Relaxed structures: GeSi3C3Sn

In GeSi3C3Sn at 6 GPa, every Si atom was replaced by Zr, Hf or Pb. Each began in the structure of GeSi3C3Sn, and the atoms and the lattice relaxed at 6 GPa within its symmetry.

GeSi3C3Sn (P3m1), at 6 GPa, relaxed in PBEsol (GPAW):
{"group": "P3m1", "cell": {"a": 3.043, "c": 13.11}, "sites": [["C", "1a", 0, 0, 0.6926], ["C", "1c", "2/3", "1/3", 0.5027], ["C", "1c", "2/3", "1/3", 0.884], ["Ge", "1a", 0, 0, 0.1189], ["Si", "1a", 0, 0, 0.5478], ["Si", "1a", 0, 0, 0.9314], ["Si", "1c", "2/3", "1/3", 0.7393], ["Sn", "1c", "2/3", "1/3", 0.3333]]}

GeZr3C3Sn (P3m1), at 6 GPa, relaxed in PBEsol (GPAW):
{"group": "P3m1", "cell": {"a": 3.827, "c": 10.759}, "sites": [["C", "1a", 0, 0, 0.7074], ["C", "1c", "2/3", "1/3", 0.5024], ["C", "1c", "2/3", "1/3", 0.9148], ["Ge", "1a", 0, 0, 0.1832], ["Sn", "1c", "2/3", "1/3", 0.2998], ["Zr", "1a", 0, 0, 0.5015], ["Zr", "1a", 0, 0, 0.9279], ["Zr", "1c", "2/3", "1/3", 0.713]]}

GeHf3C3Sn (P3m1), at 6 GPa, relaxed in PBEsol (GPAW):
{"group": "P3m1", "cell": {"a": 3.808, "c": 10.693}, "sites": [["C", "1a", 0, 0, 0.708], ["C", "1c", "2/3", "1/3", 0.5026], ["C", "1c", "2/3", "1/3", 0.9162], ["Ge", "1a", 0, 0, 0.1809], ["Hf", "1a", 0, 0, 0.5036], ["Hf", "1a", 0, 0, 0.9264], ["Hf", "1c", "2/3", "1/3", 0.7138], ["Sn", "1c", "2/3", "1/3", 0.2985]]}

GePb3C3Sn (P3m1), at 6 GPa, relaxed in PBEsol (GPAW):
{"group": "P3m1", "cell": {"a": 3.751, "c": 12.637}, "sites": [["C", "1a", 0, 0, 0.6872], ["C", "1c", "2/3", "1/3", 0.4526], ["C", "1c", "2/3", "1/3", 0.92], ["Ge", "1a", 0, 0, 0.1835], ["Pb", "1a", 0, 0, 0.509], ["Pb", "1a", 0, 0, 0.9736], ["Pb", "1c", "2/3", "1/3", 0.7407], ["Sn", "1c", "2/3", "1/3", 0.2834]]}
